Relaxed structures: LiCdPtSn

Films of LiCdPtSn with (110) faces were cut to different thicknesses. Each has the bulk's composition, and bare surfaces. The in-plane lattice was held at the bulk's, and all atoms relaxed.

The (110) surface of LiCdPtSn (F-43m), 4.6 Å film, relaxed in r2SCAN (VASP):
8
Lattice="6.5451 0 0 0 4.6281 0 0 0 15.3009" pbc="T T F"
Li 4.816 0 6.267
Cd 0.166 2.314 6.378
Sn 3.146 2.314 6.484
Pt 1.689 0 6.787
Pt 4.962 2.314 8.514
Sn 6.419 0 8.817
Cd 3.439 0 8.922
Li 1.544 2.314 9.034

The (110) surface of LiCdPtSn (F-43m), 4.6 Å film, relaxed in PBEsol (VASP):
8
Lattice="6.5078 0 0 0 4.6017 0 0 0 15.3009" pbc="T T F"
Li 4.82 0 6.308
Cd 0.152 2.301 6.396
Sn 3.123 2.301 6.476
Pt 1.667 0 6.783
Pt 4.92 2.301 8.518
Sn 6.377 0 8.825
Cd 3.406 0 8.904
Li 1.566 2.301 8.992

The (110) surface of LiCdPtSn (F-43m), 6.9 Å film, relaxed in r2SCAN (VASP):
12
Lattice="6.5451 0 0 0 4.6281 0 0 0 17.6017" pbc="T T F"
Li 4.821 0 6.09
Cd 0.066 2.314 6.366
Sn 3.197 2.314 6.415
Pt 1.688 0 6.71
Cd 3.435 0 8.801
Sn 6.473 0 8.801
Li 1.604 2.314 8.801
Pt 4.943 2.314 8.801
Pt 1.688 0 10.892
Cd 0.066 2.314 11.235
Sn 3.197 2.314 11.187
Li 4.821 0 11.512

The (110) surface of LiCdPtSn (F-43m), 6.9 Å film, relaxed in PBEsol (VASP):
12
Lattice="6.5078 0 0 0 4.6017 0 0 0 17.6017" pbc="T T F"
Li 4.825 0 6.197
Cd 0.058 2.301 6.401
Sn 3.177 2.301 6.425
Pt 1.667 0 6.713
Cd 3.394 0 8.801
Sn 6.434 0 8.801
Li 1.613 2.301 8.801
Pt 4.897 2.301 8.801
Pt 1.667 0 10.889
Cd 0.058 2.301 11.201
Sn 3.177 2.301 11.177
Li 4.825 0 11.404

The (110) surface of LiCdPtSn (F-43m), 9.2 Å film, relaxed in r2SCAN (VASP):
16
Lattice="6.5451 0 0 0 4.6281 0 0 0 19.9026" pbc="T T F"
Li 4.744 0 5.763
Sn 3.15 2.314 6.281
Cd 6.482 2.314 6.455
Pt 1.659 0 6.655
Cd 3.469 0 8.664
Sn 6.508 0 8.7
Li 1.717 2.314 8.822
Pt 4.996 2.314 9.046
Pt 1.723 0 10.857
Li 4.99 0 11.081
Cd 0.196 2.314 11.239
Sn 3.235 2.314 11.203
Pt 4.932 2.314 13.247
Cd 3.21 0 13.448
Sn 6.423 0 13.621
Li 1.471 2.314 14.14

The (110) surface of LiCdPtSn (F-43m), 9.2 Å film, relaxed in PBEsol (VASP):
16
Lattice="6.5078 0 0 0 4.6017 0 0 0 19.9026" pbc="T T F"
Li 4.763 0 5.928
Sn 3.169 2.301 6.352
Cd 6.48 2.301 6.475
Pt 1.652 0 6.688
Cd 3.405 0 8.725
Sn 6.453 0 8.716
Li 1.694 2.301 8.813
Pt 4.923 2.301 8.996
Pt 1.669 0 10.907
Li 4.948 0 11.09
Cd 0.151 2.301 11.178
Sn 3.199 2.301 11.187
Pt 4.906 2.301 13.215
Cd 3.226 0 13.428
Sn 6.423 0 13.55
Li 1.509 2.301 13.975
